Relaxed structures: Li2Ca4ZnCd

Biaxial strain was applied to Li2Ca4ZnCd in the (0001) plane. Positive strain is tensile. Indices refer to the conventional cell of the ordered crystal (R-3m). On the cubic axes of the simpler crystal in which Cd and Zn aren't told apart, (0001) is of the type {111}. The atoms and the rest of the lattice relaxed, so that the only stress is the imposed one.

Li2Ca4ZnCd (R-3m), -3% biaxial strain in the (0001) plane, relaxed in PBEsol (VASP):
{"group": "R-3m", "cell": {"a": 5.171, "c": 26.665}, "sites": [["Ca", "6c", 0, 0, 0.1278], ["Ca", "6c", 0, 0, 0.3778], ["Cd", "3a", 0, 0, 0], ["Li", "6c", 0, 0, 0.2525], ["Zn", "3b", 0, 0, 0.5]]}

Li2Ca4ZnCd (R-3m), -1.5% biaxial strain in the (0001) plane, relaxed in PBEsol (VASP):
{"group": "R-3m", "cell": {"a": 5.251, "c": 26.411}, "sites": [["Ca", "6c", 0, 0, 0.1277], ["Ca", "6c", 0, 0, 0.3778], ["Cd", "3a", 0, 0, 0], ["Li", "6c", 0, 0, 0.2526], ["Zn", "3b", 0, 0, 0.5]]}

Li2Ca4ZnCd (R-3m), +1.5% biaxial strain in the (0001) plane, relaxed in PBEsol (VASP):
{"group": "R-3m", "cell": {"a": 5.411, "c": 25.921}, "sites": [["Ca", "6c", 0, 0, 0.1275], ["Ca", "6c", 0, 0, 0.3779], ["Cd", "3a", 0, 0, 0], ["Li", "6c", 0, 0, 0.2528], ["Zn", "3b", 0, 0, 0.5]]}

Li2Ca4ZnCd (R-3m), +3% biaxial strain in the (0001) plane, relaxed in PBEsol (VASP):
{"group": "R-3m", "cell": {"a": 5.491, "c": 25.734}, "sites": [["Ca", "6c", 0, 0, 0.1274], ["Ca", "6c", 0, 0, 0.378], ["Cd", "3a", 0, 0, 0], ["Li", "6c", 0, 0, 0.2529], ["Zn", "3b", 0, 0, 0.5]]}

Li2Ca4ZnCd (R-3m), +3% biaxial strain in the (0001) plane, other dimensions held, relaxed in PBEsol (VASP):
{"group": "R-3m", "cell": {"a": 5.491, "c": 26.155}, "sites": [["Ca", "6c", 0, 0, 0.1273], ["Ca", "6c", 0, 0, 0.3779], ["Cd", "3a", 0, 0, 0], ["Li", "6c", 0, 0, 0.2527], ["Zn", "3b", 0, 0, 0.5]]}
